Relaxed structures: HfO2

One point defect at a time was put into HfO2: O vacancy; Hf vacancy; Hf interstitial. The perfect cell has 30 atoms. Its lattice was held, and the atoms relaxed.

A neutral O vacancy in HfO2 (I41/amd), 30-atom cell, relaxed in PBE (VASP):
29
Lattice="-6.0082 -2.0027 5.2893 2.0027 -6.0082 5.2893 6.0082 2.0027 5.2893" pbc="T T T"
O 0 0 2.136
Hf 0.008 -2 2.658
O -1.996 -1.972 3.151
O -4.006 -2.027 4.777
O 0.014 -1.997 4.778
Hf -2.003 -2.004 5.283
Hf 2.02 -2.007 5.3
O -2.003 -4.005 5.766
O 2.03 -4.002 5.798
O 2.036 -0.011 5.792
O -2.01 -6.005 7.413
O -1.995 -2.006 7.413
O 2.038 -2.006 7.433
O 5.973 -1.999 7.433
Hf -2.003 -4.005 7.936
Hf 1.995 -4.009 7.947
Hf 2.01 0.004 7.931
O 3.999 -4.037 8.44
O 0 0 8.433
O -3.975 -4.009 8.468
O -0.03 -4.002 8.468
O 1.989 -4.011 10.067
O 6.009 -3.981 10.066
Hf -0.017 -4.001 10.589
Hf 4.005 -4.004 10.572
Hf 0 0 10.573
O -0.034 -5.998 11.082
O -0.028 -2.006 11.087
Hf -0.007 -6.012 13.22

A neutral Hf vacancy in HfO2 (I41/amd), 30-atom cell, spin-polarized, relaxed in PBE (VASP):
{"group": "I-4", "cell": {"a": 8.956, "c": 10.579}, "sites": [["Hf", "2d", 0, 0.5, 0.75], ["Hf", "8g", 0.0923, 0.2987, 0.5055], ["Hf", "8g", 0.0934, 0.8071, 0.2532], ["O", "4e", 0, 0, 0.2276], ["O", "4f", 0, 0.5, 0.5521], ["O", "8g", 0.1002, 0.7814, 0.0613], ["O", "8g", 0.1023, 0.3056, 0.304], ["O", "8g", 0.1023, 0.7991, 0.455], ["O", "8g", 0.1031, 0.3007, 0.704]]}

A neutral Hf interstitial in HfO2 (I41/amd), 30-atom cell, relaxed in PBE (VASP):
31
Lattice="-6.0082 -2.0027 5.2893 2.0027 -6.0082 5.2893 6.0082 2.0027 5.2893" pbc="T T T"
O 0.068 -0.079 2.092
Hf -0.004 -2.008 2.675
O -1.996 -1.987 3.169
O -0.004 -2.008 4.763
O -3.989 -1.912 4.799
Hf 1.991 -5.954 5.275
Hf -2.029 -2.012 5.263
Hf 2.021 -2.005 5.263
O -2.062 -3.986 5.806
O 2.054 -0.03 5.806
O 1.962 -3.944 5.853
O 5.932 -1.936 7.381
O -1.919 -2.008 7.561
O 1.912 -2.009 7.561
Hf -2.01 -4.076 7.936
Hf 2.015 -4.094 7.938
Hf 2.002 0.059 7.936
O -0.001 -4.322 8.408
O 4.002 -4.011 8.437
O -4.02 -4.033 8.458
Hf -0.004 -2.008 8.564
O -2.027 -4.108 10.088
O 2.02 -4.099 10.094
O 5.984 -3.924 10.094
Hf 0.004 -4.071 10.564
Hf 4.002 -4.011 10.573
O -0.004 -2.008 10.768
O 0.033 -6.081 11.142
O 4.002 -4.011 12.657
Hf -0.02 -5.931 13.228
O 1.996 -5.703 13.698
